Computed properties of CdHg3S3Se (R3m)

This crystal was modelled from MgPb3S3Se (R3m; itself made from Pb4S3Se by substitution) by replacing Mg by Cd, then replacing Pb by Hg.

The geometry is from r2SCAN (VASP, 450 eV cutoff) under symmetry constraints. Values from PBEsol (VASP) and the machine-learned potential SevenNet-0 follow a separate relaxation.

Computing times, on virtual CPUs of a shared Intel Xeon server
Method | k-points | One run
r2SCAN (VASP) | 11×11×11 | 5.1 min on 8 CPUs
PBEsol (VASP) | 11×11×11 | 2.8 min on 2 CPUs
r2SCAN+rVV10 (VASP) | 11×11×11 | 10 min on 4 CPUs
TASK (VASP) | 11×11×11 | 6.2 min on 4 CPUs
HSE06 (VASP) | 6×6×6 | 66 min on 16 CPUs
SevenNet-0 | n/a | under 1 s on 1 CPU
One run is the wall time to compute the 8-atom cell from scratch, at fixed geometry with those k-points, plus any analysis of its bands, orbitals and charges, which differs between methods.

A machine-learned potential finds that this structure, once disturbed, distorts and gains at least 112 meV per atom. The formation energy's elemental references include the S8 molecule. The density of states is a broadened average over interpolated bands, and can be 20% or more from the value at the Fermi level itself.

The crystal is trigonal (R3m). Its primitive cell in JSON:
{"lattice_angstrom": [[3.9327, 0.0, 0.0], [1.9664, -3.4058, 0.0], [-1.9664, 1.1353, -12.9162]], "species": ["Cd", "S", "S", "S", "Se", "Hg", "Hg", "Hg"], "fractional": [[0.1261, 0.1261, 0.3782], [0.7529, 0.7529, 0.2586], [0.4987, 0.4987, 0.496], [0.2481, 0.2481, 0.7442], [0.0003, 0.0003, 0.0008], [0.8738, 0.8738, 0.6215], [0.6224, 0.6224, 0.8671], [0.3779, 0.3779, 0.1336]]}

At 0 K, SevenNet-0 finds it unstable, with imaginary vibration at the zone centre (down to 128i cm⁻¹).

Formation energy (eV/atom): r2SCAN gives −0.208, PBEsol gives −0.172, SevenNet-0 gives −0.105
Volume per atom (Å³): r2SCAN gives 21.63, PBEsol gives 20.89, SevenNet-0 gives 22.32
Density of states at E_F (states/eV per atom): r2SCAN gives 0.41, PBEsol gives 0.42

It has no band gap in r2SCAN, and the states at the Fermi level are mainly S p and Se p.